Relaxed structures: In5P3As2

In In5P3As2, every In atom was replaced by Al or Ga. Each began in the structure of In5P3As2, and the atoms and the lattice relaxed within its symmetry.

In5P3As2 (R3m), relaxed in r2SCAN (our DFT code):
{"group": "R3m", "cell": {"a": 4.233, "c": 51.86}, "sites": [["As", "3a", 0, 0, 0.3505], ["As", "3a", 0, 0, 0.5498], ["In", "3a", 0, 0, 0.1986], ["In", "3a", 0, 0, 0.4014], ["In", "3a", 0, 0, 0.6007], ["In", "3a", 0, 0, 0.8], ["In", "3a", 0, 0, 0.9993], ["P", "3a", 0, 0, 0.1492], ["P", "3a", 0, 0, 0.7506], ["P", "3a", 0, 0, 0.9499]]}

In5P3As2 (R3m), relaxed in LDA (CP2K):
{"group": "R3m", "cell": {"a": 4.187, "c": 51.302}, "sites": [["As", "3a", 0, 0, 0.3506], ["As", "3a", 0, 0, 0.5498], ["In", "3a", 0, 0, 0.1985], ["In", "3a", 0, 0, 0.4015], ["In", "3a", 0, 0, 0.6007], ["In", "3a", 0, 0, 0.8], ["In", "3a", 0, 0, 0.9992], ["P", "3a", 0, 0, 0.1492], ["P", "3a", 0, 0, 0.7506], ["P", "3a", 0, 0, 0.9499]]}

Al5P3As2 (R3m), relaxed in LDA (CP2K):
{"group": "R3m", "cell": {"a": 3.895, "c": 47.725}, "sites": [["Al", "3a", 0, 0, 0.1985], ["Al", "3a", 0, 0, 0.4015], ["Al", "3a", 0, 0, 0.6008], ["Al", "3a", 0, 0, 0.8], ["Al", "3a", 0, 0, 0.9992], ["As", "3a", 0, 0, 0.3505], ["As", "3a", 0, 0, 0.5498], ["P", "3a", 0, 0, 0.1492], ["P", "3a", 0, 0, 0.7507], ["P", "3a", 0, 0, 0.9499]]}

Ga5P3As2 (R3m), relaxed in r2SCAN (our DFT code):
{"group": "R3m", "cell": {"a": 3.915, "c": 47.955}, "sites": [["As", "3a", 0, 0, 0.3504], ["As", "3a", 0, 0, 0.5497], ["Ga", "3a", 0, 0, 0.1985], ["Ga", "3a", 0, 0, 0.4015], ["Ga", "3a", 0, 0, 0.6008], ["Ga", "3a", 0, 0, 0.8], ["Ga", "3a", 0, 0, 0.9992], ["P", "3a", 0, 0, 0.1493], ["P", "3a", 0, 0, 0.7507], ["P", "3a", 0, 0, 0.95]]}

Ga5P3As2 (R3m), relaxed in LDA (CP2K):
{"group": "R3m", "cell": {"a": 3.882, "c": 47.554}, "sites": [["As", "3a", 0, 0, 0.4503], ["As", "3a", 0, 0, 0.6495], ["Ga", "3a", 0, 0, 0.0008], ["Ga", "3a", 0, 0, 0.2], ["Ga", "3a", 0, 0, 0.3992], ["Ga", "3a", 0, 0, 0.5984], ["Ga", "3a", 0, 0, 0.8016], ["P", "3a", 0, 0, 0.05], ["P", "3a", 0, 0, 0.2493], ["P", "3a", 0, 0, 0.8508]]}

Ga5P3As2 (R3m), held on the lattice of In5P3As2, relaxed in r2SCAN (our DFT code):
{"group": "R3m", "cell": {"a": 4.233, "c": 51.861}, "sites": [["As", "3a", 0, 0, 0.4507], ["As", "3a", 0, 0, 0.6499], ["Ga", "3a", 0, 0, 0.0008], ["Ga", "3a", 0, 0, 0.2], ["Ga", "3a", 0, 0, 0.3992], ["Ga", "3a", 0, 0, 0.5985], ["Ga", "3a", 0, 0, 0.8016], ["P", "3a", 0, 0, 0.0498], ["P", "3a", 0, 0, 0.249], ["P", "3a", 0, 0, 0.8506]]}

Ga5P3As2 (R3m), held on the lattice of In5P3As2, relaxed in LDA (CP2K):
{"group": "R3m", "cell": {"a": 4.188, "c": 51.303}, "sites": [["As", "3a", 0, 0, 0.4507], ["As", "3a", 0, 0, 0.6498], ["Ga", "3a", 0, 0, 0.0008], ["Ga", "3a", 0, 0, 0.2], ["Ga", "3a", 0, 0, 0.3992], ["Ga", "3a", 0, 0, 0.5984], ["Ga", "3a", 0, 0, 0.8016], ["P", "3a", 0, 0, 0.0498], ["P", "3a", 0, 0, 0.249], ["P", "3a", 0, 0, 0.8506]]}
